Magnetic moments of Eu3Co6Ga2 (Im-3m)

The starting structure is that of Sm3Ni6Ga2 (Im-3m), with Sm replaced by Eu, and Ni replaced by Co.

VASP relaxed the atoms and the lattice in PBE+U, with PBE PAW potentials (Co, Ga_d, Eu), a 520 eV cutoff, Gaussian smearing of 0.1 eV, U = 6 eV on Eu f and 4×4×4 k-points along the computed cell's own vectors. The spins are collinear and spin–orbit coupling is left out, so no moment has an orbital part. An atom's moment is the part within a sphere round it, so the atoms' moments needn't add up to the cell's. In a test, such moments on V to Ni lay typically 0.2 to 0.4 μB from measured ordered moments. In a test, a search of spin orders like the one below ended with antiparallel spins for three in four known antiferromagnets, and with parallel ones for seven in eight ferromagnets.

Computing times, on virtual CPUs of a shared Intel Xeon server
Method | k-points | Work | Runs | Total CPU time
PBE+U (VASP) | 4×4×4 | 1 cell of 22 atoms, relaxed | 4 | 18 h
A total includes any relaxation, mostly from another method's geometry, and further runs for band edges, spin states, other properties or references, whose cells and meshes can differ.

The PBE+U formation energy is against the pure elements, each relaxed by the same method, and has no fitted corrections. In a test on known compounds, such values lay typically 0.05 eV per atom from measured enthalpies, and over 0.18 in one case of ten. It doesn't show whether the crystal is stable against other compounds.

Net spin moment of the 22-atom cell: PBE+U gives 29.50 μB
Formation energy: PBE+U gives 0.005 eV/atom
Volume: PBE+U gives 17.04 Å³ per atom

In PBE+U the state given has antiparallel spins that don't cancel, and no gap or one of under 0.1 eV. Its spins started with sizes of 2.5 μB on Co and 7 μB on Eu. The crystal was first relaxed from a start with the spin of Eu opposed to those of the 3d metals, and one other pattern of signs was then tried at that geometry. The first state is the one given. The other had parallel spins, with a net moment of 56.30 μB for this cell, and lay 45 meV per atom of Co or Eu above it. An order that wasn't tried may lie lower. The relaxation kept the symmetry of the atoms and their starting spins. Any distortions of under 0.02 Å were then averaged out.

The crystal is cubic (Im-3m). Its 22-atom cell in fractional coordinates:
a, b, c = 7.867, 7.867, 7.867 Å; α, β, γ = 109.47°, 109.47°, 109.47°
Co 0.6636 0.6636 0.3271
Co 0 0.3364 0.6636
Co 0.3271 0.6636 0.6636
Co 0.6636 0.3271 0.6636
Co 0.3364 0 0.6636
Co 0.6636 0.3364 0
Co 0.3364 0.6636 0
Co 0.3364 0.6729 0.3364
Co 0 0.6636 0.3364
Co 0.6636 0 0.3364
Co 0.6729 0.3364 0.3364
Co 0.3364 0.3364 0.6729
Ga 0.5 0.5 0.5
Ga 0 0 0.5
Ga 0.5 0 0
Ga 0 0.5 0
Eu 0.2818 0.2818 0
Eu 0 0.2818 0.2818
Eu 0 0.7182 0.7182
Eu 0.7182 0 0.7182
Eu 0.2818 0 0.2818
Eu 0.7182 0.7182 0

Spin moments in μB, in the same order of atoms:
PBE+U: −1.32 −1.32 −1.32 −1.32 −1.32 −1.32 −1.32 −1.32 −1.32 −1.32 −1.32 −1.32 0.09 0.09 0.09 0.09 6.80 6.80 6.80 6.80 6.80 6.80